Relaxed structures: WSeS

A uniaxial stress strained a sheet of WSeS along a shortest lattice vector. Positive strain is tensile. The atoms and the rest of the lattice relaxed, so that the only stress is the imposed one.

A sheet of WSeS, +0.75% uniaxial strain along a shortest lattice vector, relaxed in PBE (VASP):
9
Lattice="5.6709 0 0 -2.8355 4.8673 0 0 0 16.457" pbc="T T F"
Se 4.724 1.622 6.499
S 1.89 0.001 6.714
S 1.89 3.244 6.714
W 0.001 0.001 8.235
W 2.839 1.622 8.237
W 0.001 3.244 8.235
S -0.946 1.622 9.749
Se 1.889 3.246 9.96
Se -0.946 4.866 9.96

A sheet of WSeS, +1.5% uniaxial strain along a shortest lattice vector, relaxed in PBE (VASP):
9
Lattice="5.7131 0 0 -2.8566 4.8602 0 0 0 16.457" pbc="T T F"
Se 4.758 1.62 6.503
S 1.903 0.002 6.717
S 1.903 3.238 6.717
W 0.003 0.001 8.235
W 2.862 1.62 8.238
W 0.003 3.239 8.235
S 4.76 1.62 9.745
Se 1.902 3.242 9.956
Se -0.955 4.858 9.956

A sheet of WSeS, +2.25% uniaxial strain along a shortest lattice vector, relaxed in PBE (VASP):
9
Lattice="5.7553 0 0 -2.8777 4.8535 0 0 0 16.457" pbc="T T F"
Se 4.791 1.618 6.506
S 1.916 0.003 6.721
S 1.916 3.233 6.721
W 0.005 0.001 8.234
W 2.885 1.618 8.239
W 0.005 3.235 8.234
S 4.795 1.618 9.741
Se 1.915 3.239 9.953
Se -0.963 4.85 9.953

A sheet of WSeS, +2.25% uniaxial strain along a shortest lattice vector, other dimensions held, relaxed in PBE (VASP):
9
Lattice="5.7553 0 0 -2.8777 4.8746 0 0 0 16.457" pbc="T T F"
Se 4.792 1.625 6.508
S 1.917 0.002 6.724
S 1.917 3.247 6.724
W 0.004 0.001 8.235
W 2.884 1.625 8.238
W 0.004 3.249 8.235
S 4.795 1.625 9.739
Se 1.915 3.253 9.95
Se -0.962 4.872 9.95
